Relaxed structures: La2LuAlO6

A uniaxial stress strained La2LuAlO6 along [010]. Positive strain is tensile. Indices refer to the conventional cell of the ordered crystal (C2/m). The atoms and the rest of the lattice relaxed, so that the only stress is the imposed one.

La2LuAlO6 (C2/m), unstable to distortion according to a learned potential, relaxed in LAK (VASP):
{"group": "C2/m", "cell": {"a": 9.805, "b": 5.669, "c": 5.713, "beta": 124.41}, "sites": [["Al", "2b", 0, 0.5, 0], ["La", "4i", 0.2468, 0, 0.2347], ["Lu", "2c", 0, 0, 0.5], ["O", "4i", 0.2332, 0.5, 0.3289], ["O", "8j", 0.0526, 0.2633, 0.8222]]}

La2LuAlO6 (C2/m), -1.2% uniaxial strain along [010], relaxed in r2SCAN (VASP):
{"group": "C2/m", "cell": {"a": 9.735, "b": 5.549, "c": 5.692, "beta": 124.37}, "sites": [["Al", "2b", 0, 0.5, 0], ["La", "4i", 0.2455, 0, 0.2333], ["Lu", "2c", 0, 0, 0.5], ["O", "4i", 0.2338, 0.5, 0.3288], ["O", "8j", 0.0531, 0.2623, 0.8232]]}

La2LuAlO6 (C2/m), -1.2% uniaxial strain along [010], relaxed in PBEsol (VASP):
{"group": "C2/m", "cell": {"a": 9.684, "b": 5.52, "c": 5.673, "beta": 124.33}, "sites": [["Al", "2b", 0, 0.5, 0], ["La", "4i", 0.2453, 0, 0.2322], ["Lu", "2c", 0, 0, 0.5], ["O", "4i", 0.2342, 0.5, 0.3316], ["O", "8j", 0.0549, 0.2614, 0.8245]]}

La2LuAlO6 (C2/m), -2.4% uniaxial strain along [010], relaxed in r2SCAN (VASP):
{"group": "C2/m", "cell": {"a": 9.755, "b": 5.482, "c": 5.712, "beta": 124.24}, "sites": [["Al", "2b", 0, 0.5, 0], ["La", "4i", 0.2441, 0, 0.2326], ["Lu", "2c", 0, 0, 0.5], ["O", "4i", 0.2342, 0.5, 0.3288], ["O", "8j", 0.0531, 0.2617, 0.8241]]}

La2LuAlO6 (C2/m), -2.4% uniaxial strain along [010], relaxed in PBEsol (VASP):
{"group": "C2/m", "cell": {"a": 9.703, "b": 5.453, "c": 5.693, "beta": 124.21}, "sites": [["Al", "2b", 0, 0.5, 0], ["La", "4i", 0.244, 0, 0.2317], ["Lu", "2c", 0, 0, 0.5], ["O", "4i", 0.2345, 0.5, 0.3315], ["O", "8j", 0.055, 0.2609, 0.8253]]}

La2LuAlO6 (C2/m), -3.6% uniaxial strain along [010], relaxed in r2SCAN (VASP):
{"group": "C2/m", "cell": {"a": 9.776, "b": 5.414, "c": 5.732, "beta": 124.11}, "sites": [["Al", "2b", 0, 0.5, 0], ["La", "4i", 0.2428, 0, 0.2319], ["Lu", "2c", 0, 0, 0.5], ["O", "4i", 0.2346, 0.5, 0.3288], ["O", "8j", 0.0531, 0.2611, 0.825]]}

La2LuAlO6 (C2/m), -3.6% uniaxial strain along [010], relaxed in PBEsol (VASP):
{"group": "C2/m", "cell": {"a": 9.724, "b": 5.386, "c": 5.713, "beta": 124.07}, "sites": [["Al", "2b", 0, 0.5, 0], ["La", "4i", 0.2428, 0, 0.2311], ["Lu", "2c", 0, 0, 0.5], ["O", "4i", 0.235, 0.5, 0.3315], ["O", "8j", 0.055, 0.2603, 0.8261]]}

La2LuAlO6 (C2/m), -3.6% uniaxial strain along [010], relaxed in LAK (VASP):
{"group": "C2/m", "cell": {"a": 9.869, "b": 5.465, "c": 5.768, "beta": 124.02}, "sites": [["Al", "2b", 0, 0.5, 0], ["La", "4i", 0.2428, 0, 0.2323], ["Lu", "2c", 0, 0, 0.5], ["O", "4i", 0.2346, 0.5, 0.3291], ["O", "8j", 0.0526, 0.2616, 0.825]]}

La2LuAlO6 (C2/m), -3.6% uniaxial strain along [010], other dimensions held, relaxed in r2SCAN (VASP):
{"group": "C2/m", "cell": {"a": 9.718, "b": 5.414, "c": 5.674, "beta": 124.49}, "sites": [["Al", "2b", 0, 0.5, 0], ["La", "4i", 0.2446, 0, 0.2346], ["Lu", "2c", 0, 0, 0.5], ["O", "4i", 0.2342, 0.5, 0.3274], ["O", "8j", 0.0521, 0.2618, 0.8234]]}

La2LuAlO6 (C2/m), -3.6% uniaxial strain along [010], other dimensions held, relaxed in PBEsol (VASP):
{"group": "C2/m", "cell": {"a": 9.666, "b": 5.386, "c": 5.654, "beta": 124.44}, "sites": [["Al", "2b", 0, 0.5, 0], ["La", "4i", 0.2445, 0, 0.2337], ["Lu", "2c", 0, 0, 0.5], ["O", "4i", 0.2346, 0.5, 0.3301], ["O", "8j", 0.054, 0.2611, 0.8246]]}
